Relaxed structures from a DFT study of As on Be's site in BeO (P63mc)

They can include metastable forms and reference structures, such as a clean host or a free molecule. Learned potentials proposed many of the starting structures, and made any amorphous part.

A periodic cell (AsBe111O112, charge +2, atomic moments summing to 0.9 μB), relaxed in r2SCAN:
224
Lattice="-1.3454 11.6517 -4.3705 -9.4179 6.991 4.3705 9.4179 -2.3303 8.741" pbc="T T T"
O -1.345 8.549 -2.721
O -2.696 10.876 -2.719
O 0.004 10.874 -2.721
O -4.04 13.203 -2.717
Be -1.346 10.082 -2.165
Be -2.787 12.374 -2.1
O -0.011 3.309 -0.592
O -1.363 5.476 -0.536
O -2.694 7.78 -0.536
O 0.001 7.779 -0.535
O -4.037 10.099 -0.533
O -1.346 10.101 -0.532
O 1.344 10.099 -0.533
O -5.381 12.427 -0.533
O -2.702 12.422 -0.51
O -6.717 14.748 -0.536
As 0.019 1.554 -0.046
Be -1.442 3.995 0.028
Be -2.711 6.245 0.002
Be 0 6.244 0.004
Be -4.035 8.547 -0.001
Be -1.345 8.546 0.005
Be 1.35 8.547 0.004
Be -5.378 10.876 0.001
Be -2.692 10.861 0.023
Be 0.001 10.861 0.022
Be 2.689 10.874 0.001
Be -6.725 13.203 0
Be -4.049 13.21 0.023
Be -1.346 13.203 0.025
Be -8.055 15.501 0.001
Be -5.381 15.534 0.004
Be -9.366 17.728 0.023
O -4.028 8.548 1.648
O -6.707 8.55 1.633
O -8.059 10.887 1.636
O 2.684 10.877 1.648
O -6.721 13.209 1.649
O -5.379 15.535 1.649
O -4.034 3.883 1.652
O -1.345 3.889 1.653
O 1.341 3.886 1.652
O -5.379 6.213 1.652
O -2.691 6.22 1.652
O 0 6.218 1.652
O 2.692 6.218 1.653
O -1.342 8.548 1.651
O 1.345 8.547 1.651
O 4.036 8.546 1.653
O -5.379 10.876 1.653
O -2.692 10.873 1.657
O -0.002 10.873 1.656
O -9.418 13.207 1.651
O -4.038 13.205 1.658
O -1.347 13.204 1.654
O -8.068 15.531 1.651
O -0.009 1.554 1.793
Be -2.705 3.116 2.208
Be 2.704 3.113 2.206
Be -4.032 5.44 2.189
Be 4.035 5.436 2.188
Be -1.35 5.47 2.201
Be 1.35 5.467 2.2
Be -5.352 7.763 2.174
Be -2.683 7.775 2.188
Be 0.001 7.777 2.191
Be 2.686 7.772 2.188
Be -6.713 10.106 2.167
Be -4.032 10.098 2.189
Be -1.346 10.098 2.193
Be 1.339 10.097 2.189
Be 4.01 10.094 2.175
Be -5.38 12.431 2.189
Be -2.692 12.426 2.192
Be 0 12.426 2.191
Be -8.063 12.455 2.174
Be -9.415 14.761 2.187
Be -6.718 14.76 2.187
Be -4.039 14.758 2.19
Be -8.049 17.069 2.197
Be 1.437 0.721 2.269
Be -0.003 3.217 2.271
O 4.036 0.777 3.838
O -2.688 3.105 3.842
O 2.687 3.103 3.84
O 5.38 3.106 3.836
O -6.699 5.399 3.834
O -4.026 5.433 3.837
O -1.344 5.436 3.842
O 1.345 5.436 3.842
O 4.03 5.427 3.837
O -7.881 7.652 3.768
O 5.363 7.74 3.834
O -5.337 7.763 3.834
O -2.678 7.769 3.838
O 0.003 7.767 3.841
O 2.686 7.765 3.839
O -6.736 10.093 3.841
O -4.035 10.101 3.839
O -1.348 10.098 3.838
O 1.334 10.098 3.838
O 4 10.096 3.835
O -5.38 12.429 3.839
O -2.691 12.428 3.837
O -0.003 12.428 3.836
O -8.056 12.466 3.835
O -6.719 14.769 3.837
O -4.037 14.758 3.836
O 1.354 0.77 3.858
O 0 3.116 3.862
Be -2.691 15.518 4.348
Be 2.703 1.557 4.392
Be 5.38 1.558 4.37
Be -1.355 3.893 4.393
Be 1.357 3.892 4.393
Be 4.037 3.88 4.374
Be -5.356 6.2 4.373
Be -2.685 6.218 4.374
Be 0.001 6.218 4.376
Be 2.69 6.213 4.373
Be 5.368 6.185 4.37
Be 6.685 8.414 4.397
Be -3.999 8.55 4.373
Be -1.337 8.547 4.372
Be 1.34 8.545 4.372
Be 4.015 8.533 4.373
Be -6.585 8.567 4.394
Be -5.357 10.889 4.376
Be -2.685 10.877 4.373
Be -0.008 10.875 4.371
Be 2.655 10.876 4.373
Be 5.243 10.906 4.4
Be -7.983 10.984 4.397
Be -6.706 13.235 4.374
Be -4.032 13.204 4.371
Be -1.346 13.197 4.37
Be 1.338 13.201 4.369
Be -5.379 15.54 4.368
O 6.712 -0.771 6.008
O 2.692 1.552 6.027
O 5.379 1.555 6.024
O -1.348 3.885 6.03
O 1.348 3.884 6.03
O 4.035 3.881 6.021
O 6.721 3.89 6.018
O -5.378 6.213 6.021
O -2.688 6.213 6.024
O 0.001 6.213 6.029
O 2.689 6.211 6.024
O 5.377 6.211 6.019
O -6.728 8.539 6.02
O -4.032 8.544 6.022
O -1.342 8.546 6.025
O 1.344 8.543 6.024
O 4.036 8.544 6.021
O -5.387 10.871 6.022
O -2.694 10.875 6.022
O -0.002 10.876 6.02
O 2.686 10.872 6.022
O -4.039 13.198 6.021
O -1.346 13.203 6.025
O 1.348 13.196 6.019
O -2.694 15.52 6.008
Be 6.712 0.786 6.538
Be 8.063 3.134 6.544
Be -2.684 7.769 6.55
Be 2.686 7.765 6.549
Be -1.346 10.102 6.55
Be -4.053 14.739 6.544
Be -1.344 14.741 6.537
Be 4.032 0.776 6.558
Be 0 3.105 6.555
Be 2.695 3.104 6.558
Be 5.378 3.111 6.554
Be -4.029 5.432 6.556
Be -1.345 5.438 6.555
Be 1.347 5.437 6.554
Be 4.034 5.43 6.554
Be 6.722 5.439 6.556
Be 5.359 7.747 6.567
Be -5.353 7.758 6.567
Be -0.001 7.77 6.55
Be -4.031 10.098 6.558
Be 1.336 10.099 6.552
Be 4.006 10.088 6.567
Be -2.692 12.422 6.553
Be 0.001 12.421 6.553
Be 2.689 12.422 6.557
O 7.916 -1.637 8.159
O 4.033 0.776 8.208
O 6.729 0.777 8.213
O 0 3.1 8.2
O 2.692 3.104 8.204
O 5.378 3.11 8.209
O -4.037 5.44 8.205
O -1.342 5.439 8.221
O 1.344 5.438 8.22
O 4.039 5.437 8.204
O -2.694 7.772 8.2
O 0.001 7.766 8.219
O 2.696 7.771 8.2
O -1.347 10.1 8.202
O 1.347 10.099 8.203
O -2.692 12.426 8.207
O 0.002 12.424 8.207
O -1.343 14.764 8.212
Be 5.353 1.57 8.745
Be 1.347 3.863 8.716
Be 4.032 3.885 8.738
Be -2.705 6.224 8.717
Be 0.002 6.215 8.706
Be 2.708 6.222 8.715
Be -1.359 8.556 8.715
Be 1.36 8.555 8.716
Be -2.694 10.872 8.737
Be -0.001 10.87 8.736
Be -1.344 13.173 8.743
O 1.352 3.863 10.373
O -1.36 8.558 10.376
O 0.004 6.215 10.452
Be -1.401 5.406 10.791
Be 1.411 5.399 10.788
Be -0.001 7.838 10.789
Be 2.71 3.083 10.914

A periodic cell (AsBe111O112, charge -5), relaxed in r2SCAN:
224
Lattice="-1.3454 11.6517 -4.3705 -9.4179 6.991 4.3705 9.4179 -2.3303 8.741" pbc="T T T"
O 0.004 10.853 -2.766
O -1.344 8.537 -2.708
O -2.699 10.87 -2.713
O -4.052 13.193 -2.701
Be -1.338 10.118 -2.19
Be -2.721 12.414 -2.094
O -0.158 4.072 -0.939
O -1.423 5.821 -0.493
O -2.748 7.873 -0.515
O 0.03 7.85 -0.509
O -4.064 10.101 -0.526
O -1.347 10.123 -0.523
O 1.358 10.108 -0.527
O -5.408 12.42 -0.52
O -6.709 14.706 -0.513
O -2.819 12.358 -0.418
As 0.17 1.815 -0.026
Be -2.731 6.306 0.012
Be -0.004 6.263 0.019
Be -4.065 8.575 0.013
Be -1.352 8.569 -0.004
Be 1.363 8.574 0.008
Be -5.381 10.879 0.005
Be -2.705 10.868 0.043
Be 0.006 10.901 0.038
Be -6.731 13.174 0.029
Be -8.054 15.458 0.038
Be -5.375 15.519 0.011
Be -1.232 3.473 0.066
Be -4.053 13.195 0.052
O -6.674 8.567 1.573
O -7.992 10.844 1.616
O -5.34 10.893 1.647
Be 1.176 0.862 1.654
O -4.041 3.877 1.672
O -1.389 3.92 1.683
O 1.389 3.954 1.694
O -5.388 6.206 1.667
O -2.725 6.248 1.691
O 0.014 6.238 1.687
O 2.727 6.243 1.693
O -1.343 8.546 1.667
O -4.034 8.559 1.665
O 1.362 8.551 1.673
O 4.046 8.552 1.671
O 0 10.832 1.715
O -2.68 10.854 1.694
O 2.675 10.878 1.661
O -9.372 13.168 1.689
O -6.701 13.202 1.671
O -4.047 13.217 1.696
O -8.068 15.508 1.683
O -5.392 15.538 1.661
Be 0.009 3.025 1.819
O -1.359 13.193 1.776
Be -0.019 12.437 2.149
Be -2.676 3.1 2.206
Be 2.665 3.093 2.188
Be -4.037 5.437 2.198
Be -1.351 5.443 2.159
Be 1.356 5.448 2.204
Be 4.041 5.424 2.207
Be -5.389 7.764 2.223
Be -2.696 7.78 2.201
Be 0.007 7.773 2.192
Be 2.706 7.778 2.208
Be -6.69 10.092 2.172
Be -4.025 10.1 2.208
Be -1.339 10.092 2.213
Be 1.344 10.101 2.211
Be 4.04 10.108 2.213
Be -5.37 12.431 2.216
Be -2.666 12.439 2.192
Be -9.428 14.722 2.221
Be -6.727 14.751 2.215
Be -4.044 14.764 2.205
Be -8.093 17.103 2.186
Be -8.041 12.398 2.259
O -0.021 1.544 2.421
O -7.47 7.377 3.531
O 6.248 9.786 3.605
O 4.047 0.776 3.842
O 5.373 3.093 3.84
O -4.018 5.417 3.848
O -1.351 5.459 3.845
O -5.22 7.767 3.849
O -6.618 10.131 3.79
O -4.044 14.758 3.846
O -2.693 3.095 3.863
O 2.688 3.093 3.855
O -6.647 5.262 3.854
O 4.023 5.397 3.854
O 1.356 5.461 3.864
O 5.322 7.64 3.855
O -2.646 7.782 3.854
O 0.009 7.778 3.85
O 2.681 7.764 3.854
O -3.998 10.113 3.857
O -1.342 10.097 3.867
O 1.321 10.096 3.864
O 3.91 10.092 3.856
O -5.346 12.447 3.862
O -2.692 12.422 3.872
O 0.013 12.417 3.866
O -7.963 12.581 3.879
O -6.689 14.803 3.861
Be 0.052 1.577 4.007
O 1.414 0.74 4.098
O 0.001 3.198 4.06
Be -8.013 6.161 4.302
Be -6.736 8.546 4.304
Be 6.705 8.536 4.346
Be -8.164 10.796 4.338
Be 5.375 10.815 4.341
Be -2.683 15.52 4.349
Be 4.027 -0.761 4.376
Be 2.677 1.537 4.412
Be 5.376 1.549 4.382
Be -1.327 3.887 4.397
Be 1.333 3.88 4.401
Be 4.02 3.854 4.387
Be -5.38 6.208 4.357
Be -2.683 6.216 4.365
Be 0 6.206 4.369
Be 2.693 6.208 4.379
Be 5.369 6.162 4.395
Be -1.327 8.547 4.388
Be 1.348 8.545 4.383
Be 4.042 8.537 4.365
Be -3.99 8.557 4.39
Be -5.364 10.884 4.382
Be -2.682 10.882 4.393
Be -0.004 10.88 4.387
Be 2.659 10.88 4.395
Be -6.683 13.246 4.41
Be -4.021 13.206 4.394
Be -1.335 13.201 4.355
Be 1.347 13.199 4.387
Be -5.366 15.558 4.39
O 6.677 -0.77 5.955
O 5.352 1.555 6.029
O 4.015 3.884 6.034
O 6.618 3.946 5.999
O -5.39 6.213 6.021
O -2.703 6.221 6.015
O -0.003 6.213 6.021
O 2.695 6.222 6.024
O 5.362 6.224 6.035
O -6.701 8.545 5.998
O -1.339 8.544 6.03
O 1.345 8.542 6.027
O 4.035 8.549 6.024
O -4.025 8.551 6.034
O -5.369 10.873 6.036
O -2.687 10.863 6.04
O -0.002 10.86 6.041
O 2.674 10.868 6.047
O -4.032 13.186 6.038
O -1.34 13.166 6.024
O 1.35 13.174 6.037
O -2.692 15.457 5.956
O 2.716 1.566 6.087
O -1.384 3.901 6.062
O 1.374 3.896 6.068
Be 6.726 0.775 6.529
Be -0.004 3.079 6.513
Be -1.347 14.737 6.525
Be 4.036 0.786 6.582
Be 2.699 3.105 6.58
Be 5.406 3.123 6.56
Be -4.052 5.442 6.551
Be -1.36 5.435 6.554
Be 1.353 5.43 6.558
Be 4.041 5.428 6.559
Be 6.719 5.411 6.572
Be -5.412 7.773 6.556
Be -2.699 7.77 6.556
Be 0 7.761 6.568
Be 2.699 7.77 6.553
Be 5.384 7.765 6.559
Be -4.041 10.092 6.576
Be -1.348 10.095 6.586
Be 1.338 10.09 6.585
Be 4.034 10.099 6.566
Be -2.686 12.416 6.574
Be 0.002 12.411 6.579
Be 2.694 12.418 6.577
Be -4.026 14.749 6.59
Be 8.408 2.789 6.893
O 6.693 0.743 8.191
O 4.034 0.778 8.236
O -0.003 3.104 8.193
O 2.699 3.097 8.222
O 5.365 3.116 8.227
O -4.044 5.443 8.196
O -1.367 5.433 8.178
O 1.354 5.432 8.183
O 4.031 5.428 8.202
O -2.709 7.765 8.171
O 0 7.76 8.191
O 2.697 7.77 8.181
O -1.35 10.094 8.211
O 1.337 10.08 8.223
O -2.687 12.411 8.21
O -0.002 12.384 8.233
O -1.341 14.727 8.175
Be 5.412 1.556 8.749
Be 1.338 3.861 8.716
Be -2.704 6.227 8.724
Be -0.01 6.197 8.717
Be 2.697 6.218 8.718
Be 4.031 3.877 8.756
Be -1.369 8.541 8.758
Be 1.344 8.52 8.761
Be -0.019 10.834 8.805
Be -2.697 10.863 8.805
Be -1.346 13.192 8.753
O 1.34 3.794 10.314
O -0.01 6.103 10.283
O -1.454 8.516 10.301
Be -1.397 5.381 10.895
Be 1.402 5.38 10.881
Be 2.685 3.095 10.959
Be 0.128 7.587 11.111

A periodic cell (AsBe111O112, charge -4, atomic moments summing to 0.6 μB), relaxed in r2SCAN:
224
Lattice="-1.3454 11.6517 -4.3705 -9.4179 6.991 4.3705 9.4179 -2.3303 8.741" pbc="T T T"
O -1.341 8.549 -2.718
O 0.043 10.849 -2.686
O -2.682 10.864 -2.668
O -4.075 13.181 -2.687
Be -1.33 10.11 -2.171
Be -2.717 12.413 -2.1
O -0.019 3.778 -0.824
O -1.396 5.698 -0.568
O -2.722 7.835 -0.535
O 0.021 7.83 -0.532
O -4.063 10.087 -0.536
O -1.338 10.112 -0.51
O 1.38 10.086 -0.52
O -5.416 12.415 -0.523
O -6.706 14.716 -0.533
O -2.817 12.358 -0.403
Be -0.025 6.236 -0.027
Be -2.693 6.261 -0.005
Be -4.054 8.557 0.003
Be -1.347 8.557 -0.005
Be 1.367 8.551 0.004
Be -2.719 10.849 0.035
Be 0.03 10.847 0.043
Be -5.385 10.87 -0.004
Be -6.734 13.187 0.008
Be -4.072 13.188 0.045
Be -8.048 15.487 0.01
Be -5.371 15.519 -0.002
Be -1.201 3.367 0.099
As -0.007 1.554 0.229
O -5.384 6.197 1.641
O -6.68 8.587 1.568
O -4.024 8.556 1.639
O 4.038 8.566 1.645
O -8.022 10.903 1.566
O 2.679 10.886 1.649
O -9.408 13.21 1.642
O -5.381 15.537 1.65
O -4.032 3.873 1.653
O -1.357 3.883 1.706
O 1.346 3.931 1.685
O -2.706 6.231 1.66
O 0.002 6.229 1.656
O 2.712 6.236 1.669
O -1.339 8.545 1.653
O 1.355 8.549 1.659
O -5.368 10.885 1.65
O -2.69 10.853 1.684
O 0 10.853 1.688
O -6.718 13.21 1.653
O -4.054 13.214 1.687
O -1.345 13.2 1.653
O -8.057 15.512 1.664
Be -2.686 3.085 2.201
Be 2.67 3.109 2.2
Be -4.034 5.434 2.188
Be -1.354 5.436 2.151
Be 4.043 5.433 2.192
Be 1.35 5.46 2.189
Be -2.697 7.775 2.19
Be 0.004 7.768 2.179
Be 2.708 7.781 2.2
Be -6.733 10.095 2.168
Be -4.044 10.088 2.196
Be -1.348 10.09 2.198
Be 1.349 10.1 2.2
Be 4.047 10.107 2.209
Be -8.076 12.429 2.21
Be -5.387 12.425 2.204
Be -2.678 12.433 2.164
Be -0.012 12.436 2.164
Be -9.416 14.758 2.194
Be -6.718 14.754 2.197
Be -4.045 14.762 2.197
Be -8.051 17.078 2.189
Be 1.371 0.756 2.272
Be 0.003 3.137 2.275
Be -5.388 7.761 2.25
O 0.002 1.552 2.463
O -7.483 7.451 3.546
O 6.163 9.749 3.543
O 4.072 0.778 3.837
O 5.383 3.103 3.832
O -6.642 5.302 3.845
O -3.991 5.389 3.833
O 4.003 5.368 3.838
O -1.346 5.461 3.837
O 1.353 5.465 3.849
O 5.19 7.591 3.796
O -5.134 7.681 3.798
O -2.621 7.78 3.838
O 0.005 7.778 3.835
O 2.642 7.765 3.839
O -6.758 10.142 3.812
O -4.038 10.104 3.841
O -1.353 10.105 3.847
O 1.304 10.107 3.846
O 3.883 10.1 3.846
O -5.37 12.429 3.847
O -2.686 12.428 3.834
O -0.001 12.432 3.836
O -6.689 14.791 3.844
O -4.039 14.758 3.829
O -2.684 3.086 3.861
O 2.679 3.092 3.862
O -7.997 12.571 3.851
O 1.469 0.698 3.966
O 0.004 3.247 3.969
Be 0 1.548 4.156
Be -7.977 6.216 4.333
Be -5.353 6.225 4.338
Be 4.046 8.522 4.339
Be 5.345 10.797 4.333
Be -8.122 10.96 4.334
Be -2.681 15.518 4.345
Be 4.052 -0.77 4.37
Be 2.725 1.535 4.407
Be 5.394 1.553 4.365
Be -1.354 3.917 4.401
Be 1.356 3.917 4.411
Be 4.025 3.859 4.374
Be -2.684 6.223 4.351
Be 0 6.22 4.36
Be 2.698 6.218 4.36
Be 5.352 6.189 4.362
Be -4.007 8.53 4.36
Be -1.326 8.55 4.369
Be 1.339 8.55 4.367
Be -5.411 10.849 4.369
Be -2.706 10.88 4.367
Be -0.018 10.886 4.368
Be 2.645 10.883 4.382
Be -6.692 13.248 4.388
Be -4.031 13.202 4.376
Be -1.345 13.208 4.36
Be -5.361 15.557 4.381
Be -7.254 8.682 4.468
Be 7.1 8.917 4.463
O -2.672 15.476 5.937
O 5.375 1.564 6.018
O -1.365 3.899 6.046
O 4.039 3.878 6.024
O 6.712 3.899 6.003
O -5.37 6.212 6.019
O -2.688 6.223 6.011
O 0.002 6.219 6.015
O 2.696 6.216 6.015
O 5.375 6.198 6.021
O 1.342 8.55 6.017
O 4.034 8.543 6.014
O -4.018 8.555 6.02
O -1.334 8.552 6.017
O -5.391 10.866 6.024
O -2.696 10.873 6.017
O -0.01 10.877 6.017
O 2.665 10.875 6.032
O -4.034 13.18 6.005
O -1.343 13.187 6.013
O 1.347 13.187 6.017
O 2.708 1.561 6.053
O 1.369 3.899 6.05
O -6.723 8.552 6.073
Be 6.739 0.779 6.538
Be 0.001 3.089 6.52
Be -4.038 5.443 6.54
Be -5.38 7.777 6.519
Be -2.691 7.777 6.537
Be 2.703 7.772 6.534
Be 5.391 7.763 6.521
Be -1.342 14.766 6.535
Be 4.045 0.781 6.571
Be 2.705 3.107 6.568
Be 5.395 3.112 6.559
Be 8.079 3.108 6.624
Be -1.346 5.445 6.558
Be 1.351 5.445 6.56
Be 4.045 5.433 6.551
Be 6.724 5.443 6.559
Be 0.003 7.77 6.553
Be -4.045 10.096 6.55
Be -1.351 10.107 6.551
Be 1.334 10.104 6.555
Be 4.021 10.087 6.557
Be -2.695 12.434 6.555
Be -0.002 12.431 6.56
Be 2.693 12.423 6.558
Be -4.028 14.771 6.62
O 6.708 0.735 8.183
O 4.03 0.787 8.217
O 0.003 3.096 8.166
O 2.7 3.104 8.199
O 5.379 3.112 8.206
O -4.026 5.445 8.184
O -1.342 5.443 8.191
O 1.346 5.443 8.192
O 4.034 5.426 8.189
O -2.689 7.779 8.165
O 0.001 7.772 8.187
O 2.694 7.772 8.166
O -1.349 10.107 8.186
O 1.332 10.104 8.191
O -2.688 12.421 8.2
O -0.001 12.414 8.208
O -1.29 14.759 8.18
Be 5.42 1.548 8.738
Be 2.694 1.558 8.743
Be 1.343 3.87 8.711
Be 4.039 3.881 8.749
Be -2.694 6.232 8.712
Be 2.705 6.224 8.717
Be 1.358 8.549 8.711
Be -1.359 8.556 8.717
Be -2.69 10.883 8.744
Be -0.01 10.874 8.748
Be -1.354 13.237 8.736
Be 0.002 6.218 8.756
O 1.345 3.828 10.308
O -2.732 6.253 10.307
O -1.4 8.57 10.308
O 0.003 6.218 10.376
Be 2.692 3.107 10.946
Be -1.408 5.395 10.88
Be 1.422 5.401 10.881
Be -0.003 7.854 10.882

A periodic cell (AsBe51O52, charge -3), relaxed in r2SCAN:
104
Lattice="6.7271 6.991 0 -2.6908 9.3213 0 4.0363 2.3303 8.741" pbc="T T T"
Be -1.429 8.638 0.029
Be -0.149 10.887 0.041
As 0.339 1.349 0.387
O 4.02 8.533 1.641
O 5.391 10.894 1.642
O 1.358 3.886 1.689
O 4.038 3.872 1.655
O 0.023 6.173 1.654
O 2.705 6.213 1.654
O 5.362 6.204 1.69
O -1.283 8.401 1.743
O 1.352 8.522 1.663
O 0.151 10.873 1.744
O 2.744 10.861 1.657
O 4.017 13.204 1.653
Be -1.294 10.057 2.09
Be 2.703 3.083 2.199
Be 1.364 5.423 2.168
Be 4.038 5.419 2.175
Be 0.03 7.713 2.207
Be 2.691 7.762 2.167
Be 1.404 10.073 2.195
Be 4.079 10.081 2.165
Be 2.689 12.415 2.171
Be 5.381 12.433 2.16
Be 4.045 14.76 2.189
Be 5.305 7.747 2.284
O 6.579 8.627 2.32
Be 6.711 10.169 2.282
O 2.683 3.104 3.849
O 4.019 5.408 3.833
O 1.347 5.458 3.817
O 2.684 7.768 3.827
O 1.38 10.059 3.83
O 4.065 10.079 3.825
O 2.686 12.415 3.821
O 5.378 12.441 3.813
O 4.029 14.765 3.824
O 0.023 7.738 3.862
O 5.274 7.702 3.945
O 8.131 7.716 3.875
O 6.721 10.223 3.941
Be 6.726 8.545 4.213
Be 2.678 6.219 4.348
Be 2.703 10.834 4.332
Be 4.049 13.224 4.327
Be 1.342 3.922 4.387
Be 4.017 3.873 4.382
Be 5.37 6.188 4.394
Be 1.35 8.525 4.381
Be 4.015 8.529 4.421
Be 0.009 10.839 4.351
Be 5.37 10.902 4.413
Be 6.727 13.198 4.38
Be 5.396 15.531 4.376
O 2.641 6.237 5.948
O 2.679 10.807 5.922
O 4.08 13.234 5.917
O 4.025 3.883 6.014
O 5.422 6.206 5.986
O 1.334 8.528 6.016
O 6.729 8.555 6.008
O 5.34 10.888 6.042
O 8.038 10.926 5.976
O 6.714 13.202 6.021
O 5.391 15.527 6.02
O 6.742 17.828 5.958
O 4.018 8.538 6.053
Be 2.734 12.396 6.388
Be 2.625 3.081 6.523
Be 4.024 5.497 6.529
Be 1.336 10.095 6.531
Be 8.07 12.435 6.545
Be 4.041 14.748 6.538
Be 2.682 7.76 6.587
Be 5.397 7.762 6.579
Be 8.07 7.782 6.565
Be 4.008 10.1 6.605
Be 6.716 10.095 6.563
Be 5.358 12.434 6.597
Be 6.717 14.753 6.559
O 3.077 12.197 7.824
O 3.994 5.942 7.96
O 8.956 9.872 7.956
O 6.728 5.423 8.174
O 8.039 7.685 8.211
O 5.43 7.814 8.219
O 2.613 7.854 8.221
O 4.026 10.044 8.232
O 6.624 10.118 8.211
O 5.444 12.435 8.227
O 8.085 12.437 8.188
O 6.717 14.749 8.206
O 8.04 17.087 8.168
Be 5.324 6.136 8.722
Be 4.047 8.533 8.725
Be 6.74 8.55 8.711
Be 9.451 8.64 8.73
Be 8.04 10.847 8.681
Be 5.332 10.879 8.729
Be 6.74 13.193 8.736
Be 9.43 13.244 8.695
Be 5.353 15.515 8.725
Be 8.037 15.575 8.732

A periodic cell (AsBe51O52, charge -3), relaxed in r2SCAN:
104
Lattice="6.7271 6.991 0 -2.6908 9.3213 0 4.0363 2.3303 8.741" pbc="T T T"
Be 1.307 3.779 0.037
Be 5.432 10.751 0.049
Be -0.143 10.868 0.014
Be 4.039 13.221 0.005
As -0.006 1.901 0.414
O 5.351 6.215 1.645
O -1.332 8.539 1.644
O 4.043 3.87 1.655
O 0.001 6.233 1.672
O 2.708 6.26 1.664
O 1.333 8.558 1.661
O 4.015 8.562 1.685
O 0.014 10.867 1.704
O 2.701 10.885 1.663
O 5.302 11.007 1.746
O 4.016 13.257 1.663
O 1.435 4.007 1.752
Be 6.726 10.173 2.098
Be 2.69 3.116 2.209
Be 4.024 5.429 2.169
Be 1.365 5.496 2.202
Be 0 7.773 2.174
Be 2.687 7.801 2.178
Be 1.357 10.109 2.174
Be 4.05 10.119 2.209
Be 2.695 12.438 2.18
Be 5.362 12.491 2.211
Be 4.024 14.804 2.161
Be 5.31 7.726 2.278
Be -1.285 10.037 2.294
O 6.73 8.361 2.361
O 4.02 5.416 3.828
O 1.337 5.48 3.837
O 0.005 7.758 3.841
O 2.663 7.787 3.833
O 1.378 10.083 3.82
O 2.699 12.428 3.829
O 4.044 14.784 3.81
O 2.693 3.092 3.857
O 5.242 7.717 3.943
O 4.049 10.094 3.86
O 6.718 10.185 3.88
O 5.378 12.471 3.857
O 8.194 7.698 3.951
Be 6.721 8.543 4.165
Be 2.668 6.236 4.34
Be 1.328 3.912 4.359
Be 4.03 3.866 4.377
Be 5.379 6.205 4.37
Be 1.339 8.542 4.379
Be 3.996 8.543 4.431
Be 0.045 10.85 4.393
Be 2.704 10.854 4.354
Be 5.388 10.899 4.396
Be 4.042 13.232 4.356
Be 6.725 13.215 4.39
Be 5.403 15.517 4.415
O 2.647 6.236 5.932
O 4.041 3.869 6.011
O 5.443 6.206 5.955
O 1.339 8.528 6.023
O 6.739 8.554 6.017
O 2.681 10.811 5.953
O 5.358 10.885 6.043
O 8.05 10.917 5.965
O 4.06 13.231 5.955
O 6.716 13.211 6.025
O 5.396 15.511 6.04
O 6.761 17.82 5.983
O 4.022 8.526 6.062
Be 4.04 5.48 6.411
Be 2.641 3.07 6.524
Be 2.74 12.378 6.508
Be 8.073 12.432 6.54
Be 2.686 7.744 6.604
Be 5.411 7.756 6.569
Be 8.069 7.774 6.555
Be 1.348 10.088 6.55
Be 4.029 10.089 6.591
Be 6.736 10.095 6.569
Be 5.362 12.432 6.602
Be 4.042 14.744 6.551
Be 6.73 14.75 6.578
O 4.033 5.852 7.86
O 3.109 12.141 7.944
O 9 9.828 7.963
O 6.735 5.408 8.181
O 8.031 7.666 8.213
O 2.651 7.803 8.234
O 5.426 7.784 8.222
O 4.06 9.997 8.224
O 6.649 10.114 8.217
O 5.461 12.442 8.228
O 8.079 12.435 8.178
O 6.736 14.756 8.218
O 8.064 17.093 8.193
Be 4.051 8.493 8.738
Be 9.373 8.541 8.691
Be 6.728 8.558 8.725
Be 2.723 10.865 8.692
Be 5.36 10.886 8.726
Be 8.137 10.86 8.723
Be 6.754 13.194 8.739
Be 5.357 15.492 8.734
